Relaxed structures: Zn4SiGe3N8

In Zn4SiGe3N8, every Zn atom was replaced by Mg or Sn. Each began in the structure of Zn4SiGe3N8, and the atoms and the lattice relaxed within its symmetry.

Mg4SiGe3N8 (P1), relaxed in PBE:
16
Lattice="5.5353 -0.0435 -0.0017 -0.0567 -0.0052 -6.5088 -0.1911 5.508 0.0048" pbc="T T T"
N 4.466 0.318 -5.739
Mg 3.646 2.19 -5.682
Ge 0.841 0.429 -5.612
N 1.504 2.183 -5.524
N 1.409 4.935 -4.197
Ge 0.738 3.187 -4.12
Mg 3.552 4.935 -4.061
N 4.359 3.054 -3.967
Mg 1.756 0.559 -2.415
N 0.793 2.348 -2.433
Si 4.542 2.275 -2.38
N 3.908 0.622 -2.292
N 3.821 3.246 -1.066
Ge 4.46 5.023 -0.93
Mg 1.668 3.26 -0.847
N 0.838 5.11 -0.781

Sn4SiGe3N8 (P1), held on the lattice of Zn4SiGe3N8, relaxed in PBE:
16
Lattice="5.5039 0 0 -0.0583 0.0013 -6.4022 -0.1471 5.4674 -0.0011" pbc="T T T"
Sn 3.315 2.093 -5.788
N 4.07 0.129 -5.581
Ge 0.395 0.427 -5.146
N 1.358 4.472 -4.942
N 1.553 1.75 -4.79
Ge 0.534 3.124 -4.202
N 4.164 2.949 -3.935
Sn 3.249 4.849 -3.694
N 5.22 0.594 -3.182
N 0.808 2.901 -2.444
Si 4.687 2.068 -2.29
Sn 1.916 1.103 -2.232
Ge 4.23 4.884 -0.998
N 0.691 0.204 -0.719
Sn 1.528 3.804 -0.677
N 4.816 2.932 -0.606
